Relaxed structures: CuAlO2

In CuAlO2, one Al atom in 13 was replaced by In, Sn or Pb. All runs used one cell of 52 atoms, in which the atoms and the lattice relaxed.

CuAlO2 (R-3m), relaxed in r2SCAN+rVV10:
{"group": "R-3m", "cell": {"a": 2.836, "c": 16.921}, "sites": [["Al", "3b", 0, 0, 0.5], ["Cu", "3a", 0, 0, 0], ["O", "6c", 0, 0, 0.1097]]}

In substituting for Al in CuAlO2 (R-3m), 1 in 13, relaxed in r2SCAN:
{"group": "R-3", "cell": {"a": 10.391, "c": 16.97}, "sites": [["Al", "18f", 0.0193, 0.4306, 0.667], ["Al", "18f", 0.0501, 0.8713, 0.334], ["Cu", "3b", 0, 0, 0.5], ["Cu", "18f", 0.0266, 0.4377, 0.1664], ["Cu", "18f", 0.0523, 0.8665, 0.8317], ["In", "3a", 0, 0, 0], ["O", "6c", 0, 0, 0.3907], ["O", "18f", 0.0257, 0.4388, 0.0566], ["O", "18f", 0.0265, 0.4365, 0.276], ["O", "18f", 0.0486, 0.8725, 0.7223], ["O", "18f", 0.0577, 0.8571, 0.9406]]}

In substituting for Al in CuAlO2 (R-3m), 1 in 13, relaxed in PBEsol:
{"group": "R-3", "cell": {"a": 10.406, "c": 16.928}, "sites": [["Al", "18f", 0.0194, 0.5887, 0.167], ["Al", "18f", 0.0501, 0.1788, 0.834], ["Cu", "3a", 0, 0, 0], ["Cu", "18f", 0.0266, 0.589, 0.6664], ["Cu", "18f", 0.0524, 0.186, 0.3317], ["In", "3b", 0, 0, 0.5], ["O", "6c", 0, 0, 0.109], ["O", "18f", 0.0256, 0.5868, 0.5569], ["O", "18f", 0.0263, 0.5899, 0.7758], ["O", "18f", 0.0486, 0.1761, 0.2226], ["O", "18f", 0.0577, 0.2007, 0.4403]]}

In substituting for Al in CuAlO2 (R-3m), 1 in 13, relaxed in r2SCAN+rVV10:
{"group": "R-3", "cell": {"a": 10.357, "c": 16.948}, "sites": [["Al", "18f", 0.0193, 0.4306, 0.667], ["Al", "18f", 0.0501, 0.8713, 0.334], ["Cu", "3b", 0, 0, 0.5], ["Cu", "18f", 0.0265, 0.4377, 0.1664], ["Cu", "18f", 0.0522, 0.8668, 0.8317], ["In", "3a", 0, 0, 0], ["O", "6c", 0, 0, 0.3908], ["O", "18f", 0.0256, 0.4388, 0.0567], ["O", "18f", 0.0264, 0.4365, 0.2759], ["O", "18f", 0.0486, 0.8726, 0.7224], ["O", "18f", 0.0577, 0.8571, 0.9405]]}

In substituting for Al in CuAlO2 (R-3m), 1 in 13, relaxed in HSE06:
{"group": "R-3", "cell": {"a": 10.424, "c": 16.961}, "sites": [["Al", "18f", 0.0192, 0.5887, 0.167], ["Al", "18f", 0.0502, 0.1788, 0.8341], ["Cu", "3a", 0, 0, 0], ["Cu", "18f", 0.0265, 0.5889, 0.6664], ["Cu", "18f", 0.0522, 0.1852, 0.3316], ["In", "3b", 0, 0, 0.5], ["O", "6c", 0, 0, 0.1093], ["O", "18f", 0.0256, 0.587, 0.5565], ["O", "18f", 0.0266, 0.5901, 0.7761], ["O", "18f", 0.0487, 0.1761, 0.2221], ["O", "18f", 0.0575, 0.2, 0.4408]]}

Sn substituting for Al in CuAlO2 (R-3m), 1 in 13, relaxed in r2SCAN:
{"group": "R-3", "cell": {"a": 10.371, "c": 17.113}, "sites": [["Al", "18f", 0.0177, 0.5882, 0.1673], ["Al", "18f", 0.0502, 0.1788, 0.8345], ["Cu", "3a", 0, 0, 0], ["Cu", "18f", 0.0243, 0.5885, 0.6666], ["Cu", "18f", 0.0529, 0.1858, 0.331], ["O", "6c", 0, 0, 0.1089], ["O", "18f", 0.0249, 0.5869, 0.5567], ["O", "18f", 0.0252, 0.5895, 0.7765], ["O", "18f", 0.0492, 0.1766, 0.2213], ["O", "18f", 0.0558, 0.1944, 0.4414], ["Sn", "3b", 0, 0, 0.5]]}

Sn substituting for Al in CuAlO2 (R-3m), 1 in 13, relaxed in PBEsol:
{"group": "R-3", "cell": {"a": 10.397, "c": 17.046}, "sites": [["Al", "18f", 0.0178, 0.4295, 0.6673], ["Al", "18f", 0.0501, 0.8713, 0.3345], ["Cu", "3b", 0, 0, 0.5], ["Cu", "18f", 0.0248, 0.4361, 0.1666], ["Cu", "18f", 0.0534, 0.8657, 0.8309], ["O", "6c", 0, 0, 0.3914], ["O", "18f", 0.025, 0.4383, 0.057], ["O", "18f", 0.0252, 0.4358, 0.2762], ["O", "18f", 0.049, 0.8726, 0.7217], ["O", "18f", 0.0564, 0.8603, 0.9406], ["Sn", "3a", 0, 0, 0]]}

Sn substituting for Al in CuAlO2 (R-3m), 1 in 13, relaxed in r2SCAN+rVV10:
{"group": "R-3", "cell": {"a": 10.337, "c": 17.089}, "sites": [["Al", "18f", 0.0177, 0.5883, 0.1673], ["Al", "18f", 0.0502, 0.1788, 0.8345], ["Cu", "3a", 0, 0, 0], ["Cu", "18f", 0.0242, 0.5885, 0.6666], ["Cu", "18f", 0.0528, 0.1854, 0.331], ["O", "6c", 0, 0, 0.1087], ["O", "18f", 0.0248, 0.5868, 0.5568], ["O", "18f", 0.0251, 0.5894, 0.7764], ["O", "18f", 0.0492, 0.1766, 0.2215], ["O", "18f", 0.0559, 0.1945, 0.4413], ["Sn", "3b", 0, 0, 0.5]]}

Sn substituting for Al in CuAlO2 (R-3m), 1 in 13, relaxed in HSE06:
{"group": "R-3", "cell": {"a": 10.414, "c": 17.097}, "sites": [["Al", "18f", 0.0176, 0.4294, 0.6673], ["Al", "18f", 0.0502, 0.8715, 0.3346], ["Cu", "3b", 0, 0, 0.5], ["Cu", "18f", 0.0246, 0.436, 0.1666], ["Cu", "18f", 0.0527, 0.8675, 0.8308], ["O", "6c", 0, 0, 0.3912], ["O", "18f", 0.0249, 0.438, 0.0566], ["O", "18f", 0.0254, 0.4357, 0.2765], ["O", "18f", 0.0491, 0.8727, 0.721], ["O", "18f", 0.0558, 0.8614, 0.9415], ["Sn", "3a", 0, 0, 0]]}

Pb substituting for Al in CuAlO2 (R-3m), 1 in 13, spin-polarized, relaxed in r2SCAN:
{"group": "R-3", "cell": {"a": 10.473, "c": 16.985}, "sites": [["Al", "18f", 0.0158, 0.5881, 0.1673], ["Al", "18f", 0.0493, 0.1783, 0.8343], ["Cu", "3a", 0, 0, 0], ["Cu", "18f", 0.0273, 0.5885, 0.6663], ["Cu", "18f", 0.053, 0.1908, 0.3306], ["O", "6c", 0, 0, 0.1089], ["O", "18f", 0.026, 0.5852, 0.5565], ["O", "18f", 0.0267, 0.5899, 0.7759], ["O", "18f", 0.0468, 0.1741, 0.2215], ["O", "18f", 0.0615, 0.2133, 0.4386], ["Pb", "3b", 0, 0, 0.5]]}

Pb substituting for Al in CuAlO2 (R-3m), 1 in 13, spin-polarized, relaxed in PBEsol:
{"group": "R-3", "cell": {"a": 10.487, "c": 16.941}, "sites": [["Al", "18f", 0.016, 0.5882, 0.1673], ["Al", "18f", 0.0492, 0.1784, 0.8343], ["Cu", "3a", 0, 0, 0], ["Cu", "18f", 0.0274, 0.5886, 0.6663], ["Cu", "18f", 0.0531, 0.1916, 0.3306], ["O", "6c", 0, 0, 0.1087], ["O", "18f", 0.0259, 0.585, 0.5568], ["O", "18f", 0.0264, 0.5896, 0.7756], ["O", "18f", 0.0468, 0.174, 0.2218], ["O", "18f", 0.0616, 0.2136, 0.4381], ["Pb", "3b", 0, 0, 0.5]]}

Pb substituting for Al in CuAlO2 (R-3m), 1 in 13, spin-polarized, relaxed in r2SCAN+rVV10:
{"group": "R-3", "cell": {"a": 10.438, "c": 16.963}, "sites": [["Al", "18f", 0.0159, 0.5882, 0.1673], ["Al", "18f", 0.0493, 0.1783, 0.8343], ["Cu", "3a", 0, 0, 0], ["Cu", "18f", 0.0271, 0.5883, 0.6663], ["Cu", "18f", 0.0528, 0.1902, 0.3306], ["O", "6c", 0, 0, 0.1088], ["O", "18f", 0.0259, 0.5851, 0.5566], ["O", "18f", 0.0265, 0.5897, 0.7758], ["O", "18f", 0.0468, 0.174, 0.2216], ["O", "18f", 0.0616, 0.2134, 0.4384], ["Pb", "3b", 0, 0, 0.5]]}

Pb substituting for Al in CuAlO2 (R-3m), 1 in 13, spin-polarized, relaxed in HSE06:
{"group": "R-3", "cell": {"a": 10.503, "c": 16.98}, "sites": [["Al", "18f", 0.0157, 0.5881, 0.1673], ["Al", "18f", 0.0494, 0.1783, 0.8345], ["Cu", "3a", 0, 0, 0], ["Cu", "18f", 0.0269, 0.5884, 0.6662], ["Cu", "18f", 0.0528, 0.1889, 0.3306], ["O", "6c", 0, 0, 0.1089], ["O", "18f", 0.0259, 0.5854, 0.5564], ["O", "18f", 0.0268, 0.5901, 0.7759], ["O", "18f", 0.047, 0.1741, 0.2213], ["O", "18f", 0.0612, 0.2119, 0.439], ["Pb", "3b", 0, 0, 0.5]]}
